Relaxed structures: Hf3ZrCN3

Biaxial strain was applied to Hf3ZrCN3 in the (001) plane. Positive strain is tensile. Indices refer to the conventional cell of the ordered crystal (Pmm2). The atoms and the rest of the lattice relaxed, so that the only stress is the imposed one.

Hf3ZrCN3 (Pmm2), relaxed in PBE (CP2K):
{"group": "Pmm2", "cell": {"a": 3.239, "b": 4.564, "c": 6.489}, "sites": [["C", "1c", 0.5, 0, 0.2433], ["Hf", "1a", 0, 0, 0.0042], ["Hf", "1d", 0.5, 0.5, 0.2521], ["Hf", "1d", 0.5, 0.5, 0.7476], ["N", "1b", 0, 0.5, 0.5037], ["N", "1b", 0, 0.5, 0.9952], ["N", "1c", 0.5, 0, 0.7577], ["Zr", "1a", 0, 0, 0.4961]]}

Hf3ZrCN3 (Pmm2), -1% biaxial strain in the (001) plane, relaxed in PBEsol (VASP):
{"group": "Pmm2", "cell": {"a": 3.178, "b": 4.481, "c": 6.47}, "sites": [["C", "1c", 0.5, 0, 0.2451], ["Hf", "1a", 0, 0, 0.0034], ["Hf", "1d", 0.5, 0.5, 0.2517], ["Hf", "1d", 0.5, 0.5, 0.748], ["N", "1b", 0, 0.5, 0.503], ["N", "1b", 0, 0.5, 0.996], ["N", "1c", 0.5, 0, 0.7558], ["Zr", "1a", 0, 0, 0.497]]}

Hf3ZrCN3 (Pmm2), -1% biaxial strain in the (001) plane, relaxed in PBE (CP2K):
{"group": "Pmm2", "cell": {"a": 3.207, "b": 4.519, "c": 6.53}, "sites": [["C", "1c", 0.5, 0, 0.2431], ["Hf", "1a", 0, 0, 0.0044], ["Hf", "1d", 0.5, 0.5, 0.2522], ["Hf", "1d", 0.5, 0.5, 0.7475], ["N", "1b", 0, 0.5, 0.5036], ["N", "1b", 0, 0.5, 0.9952], ["N", "1c", 0.5, 0, 0.758], ["Zr", "1a", 0, 0, 0.496]]}

Hf3ZrCN3 (Pmm2), -2% biaxial strain in the (001) plane, relaxed in PBEsol (VASP):
{"group": "Pmm2", "cell": {"a": 3.146, "b": 4.436, "c": 6.514}, "sites": [["C", "1c", 0.5, 0, 0.2449], ["Hf", "1a", 0, 0, 0.0036], ["Hf", "1d", 0.5, 0.5, 0.2518], ["Hf", "1d", 0.5, 0.5, 0.7479], ["N", "1b", 0, 0.5, 0.503], ["N", "1b", 0, 0.5, 0.9959], ["N", "1c", 0.5, 0, 0.756], ["Zr", "1a", 0, 0, 0.4968]]}

Hf3ZrCN3 (Pmm2), -2% biaxial strain in the (001) plane, relaxed in PBE (CP2K):
{"group": "Pmm2", "cell": {"a": 3.174, "b": 4.473, "c": 6.574}, "sites": [["C", "1c", 0.5, 0, 0.2428], ["Hf", "1a", 0, 0, 0.0046], ["Hf", "1d", 0.5, 0.5, 0.2523], ["Hf", "1d", 0.5, 0.5, 0.7475], ["N", "1b", 0, 0.5, 0.5036], ["N", "1b", 0, 0.5, 0.9951], ["N", "1c", 0.5, 0, 0.7583], ["Zr", "1a", 0, 0, 0.4958]]}

Hf3ZrCN3 (Pmm2), -3% biaxial strain in the (001) plane, relaxed in PBEsol (VASP):
{"group": "Pmm2", "cell": {"a": 3.113, "b": 4.39, "c": 6.562}, "sites": [["C", "1c", 0.5, 0, 0.2447], ["Hf", "1a", 0, 0, 0.0038], ["Hf", "1d", 0.5, 0.5, 0.2519], ["Hf", "1d", 0.5, 0.5, 0.7479], ["N", "1b", 0, 0.5, 0.5029], ["N", "1b", 0, 0.5, 0.9959], ["N", "1c", 0.5, 0, 0.7563], ["Zr", "1a", 0, 0, 0.4967]]}

Hf3ZrCN3 (Pmm2), -3% biaxial strain in the (001) plane, relaxed in PBE (CP2K):
{"group": "Pmm2", "cell": {"a": 3.142, "b": 4.427, "c": 6.62}, "sites": [["C", "1c", 0.5, 0, 0.2425], ["Hf", "1a", 0, 0, 0.0047], ["Hf", "1d", 0.5, 0.5, 0.2523], ["Hf", "1d", 0.5, 0.5, 0.7475], ["N", "1b", 0, 0.5, 0.5036], ["N", "1b", 0, 0.5, 0.9951], ["N", "1c", 0.5, 0, 0.7586], ["Zr", "1a", 0, 0, 0.4957]]}

Hf3ZrCN3 (Pmm2), -3% biaxial strain in the (001) plane, other dimensions held, relaxed in PBEsol (VASP):
{"group": "Pmm2", "cell": {"a": 3.113, "b": 4.39, "c": 6.429}, "sites": [["C", "1c", 0.5, 0, 0.2453], ["Hf", "1a", 0, 0, 0.003], ["Hf", "1d", 0.5, 0.5, 0.2515], ["Hf", "1d", 0.5, 0.5, 0.7481], ["N", "1b", 0, 0.5, 0.5026], ["N", "1b", 0, 0.5, 0.9964], ["N", "1c", 0.5, 0, 0.7557], ["Zr", "1a", 0, 0, 0.4975]]}

Hf3ZrCN3 (Pmm2), -3% biaxial strain in the (001) plane, other dimensions held, relaxed in PBE (CP2K):
{"group": "Pmm2", "cell": {"a": 3.142, "b": 4.427, "c": 6.489}, "sites": [["C", "1c", 0.5, 0, 0.2432], ["Hf", "1a", 0, 0, 0.0038], ["Hf", "1d", 0.5, 0.5, 0.252], ["Hf", "1d", 0.5, 0.5, 0.7477], ["N", "1b", 0, 0.5, 0.5031], ["N", "1b", 0, 0.5, 0.9957], ["N", "1c", 0.5, 0, 0.758], ["Zr", "1a", 0, 0, 0.4966]]}
